Relaxed structures: Sc3Ir2Zn

One point defect at a time was put into Sc3Ir2Zn: Ir-on-Sc antisite (14-fold site); Ir-on-Zn antisite. The perfect cell has 24 atoms. Its lattice was held, and the atoms relaxed.

Sc3Ir2Zn (P4/mmm), relaxed in r2SCAN:
{"group": "P4/mmm", "cell": {"a": 3.204, "c": 10.032}, "sites": [["Ir", "2h", 0.5, 0.5, 0.1651], ["Sc", "1a", 0, 0, 0], ["Sc", "2g", 0, 0, 0.3252], ["Zn", "1d", 0.5, 0.5, 0.5]]}

A neutral Ir-on-Sc antisite (14-fold site) in Sc3Ir2Zn (P4/mmm), 24-atom cell, relaxed in r2SCAN:
{"group": "I4mm", "cell": {"a": 6.408, "c": 20.063}, "sites": [["Ir", "2a", 0, 0, 0.1861], ["Ir", "8c", 0.2449, 0.2449, 0.084], ["Ir", "8c", 0.2498, 0.2498, 0.9163], ["Sc", "2a", 0, 0, 0.0024], ["Sc", "2a", 0, 0, 0.3339], ["Sc", "2a", 0, 0, 0.4995], ["Sc", "2a", 0, 0, 0.6568], ["Sc", "2a", 0, 0, 0.835], ["Sc", "4b", 0, 0.5, 0.0012], ["Sc", "4b", 0, 0.5, 0.1615], ["Sc", "4b", 0, 0.5, 0.3392], ["Zn", "8c", 0.2425, 0.2425, 0.7453]]}

A neutral Ir-on-Sc antisite (14-fold site) in Sc3Ir2Zn (P4/mmm), 24-atom cell, relaxed in PBEsol:
{"group": "I4mm", "cell": {"a": 6.364, "c": 19.867}, "sites": [["Ir", "2a", 0, 0, 0.1825], ["Ir", "8c", 0.2456, 0.2456, 0.0841], ["Ir", "8c", 0.2496, 0.2496, 0.9165], ["Sc", "2a", 0, 0, 0.0029], ["Sc", "2a", 0, 0, 0.3339], ["Sc", "2a", 0, 0, 0.4993], ["Sc", "2a", 0, 0, 0.6575], ["Sc", "2a", 0, 0, 0.8346], ["Sc", "4b", 0, 0.5, 0.0013], ["Sc", "4b", 0, 0.5, 0.1619], ["Sc", "4b", 0, 0.5, 0.339], ["Zn", "8c", 0.2439, 0.2439, 0.7457]]}

A neutral Ir-on-Zn antisite in Sc3Ir2Zn (P4/mmm), 24-atom cell, relaxed in r2SCAN:
{"group": "I4/mmm", "cell": {"a": 6.408, "c": 20.063}, "sites": [["Ir", "2b", 0, 0, 0.5], ["Ir", "4e", 0, 0, 0.1676], ["Ir", "4e", 0, 0, 0.3327], ["Ir", "8g", 0, 0.5, 0.1669], ["Sc", "8f", 0.25, 0.25, 0.25], ["Sc", "16m", 0.2478, 0.2478, 0.4137], ["Zn", "2a", 0, 0, 0], ["Zn", "4c", 0, 0.5, 0]]}

A neutral Ir-on-Zn antisite in Sc3Ir2Zn (P4/mmm), 24-atom cell, relaxed in PBEsol:
{"group": "I4/mmm", "cell": {"a": 6.364, "c": 19.867}, "sites": [["Ir", "2b", 0, 0, 0.5], ["Ir", "4e", 0, 0, 0.1676], ["Ir", "4e", 0, 0, 0.3327], ["Ir", "8g", 0, 0.5, 0.167], ["Sc", "8f", 0.25, 0.25, 0.25], ["Sc", "16m", 0.2479, 0.2479, 0.4139], ["Zn", "2a", 0, 0, 0], ["Zn", "4c", 0, 0.5, 0]]}
